Relaxed structures: CaCO3

In CaCO3, a fraction x of the Ca atoms was replaced by Zn. Every composition used one cell of 10 atoms with 2 of these sites, and the atoms and the lattice relaxed.

CaZnC2O6 (R-3), relaxed in PBE (Quantum ESPRESSO):
{"group": "R-3", "cell": {"a": 4.866, "c": 16.293}, "sites": [["C", "6c", 0, 0, 0.2573], ["Ca", "3b", 0, 0, 0.5], ["O", "18f", 0.0246, 0.7468, 0.7441], ["Zn", "3a", 0, 0, 0]]}
